Relaxed structures: VSnSe4

In a sheet of VSnSe4, every V atom was replaced by Ti, Nb or Ta. Each began in the structure of VSnSe4, and the atoms and the in-plane lattice relaxed within its symmetry.

A sheet of NbSnSe4, held on the lattice of VSnSe4, relaxed in PBEsol (VASP):
6
Lattice="6.5775 0 0 0 3.476 0 0 0 16.0872" pbc="T T F"
Se 2.231 0 6.449
Se 5.289 1.738 6.426
Sn 0 0 8.044
Nb 3.289 1.738 8.044
Se 4.347 0 9.638
Se 1.289 1.738 9.661
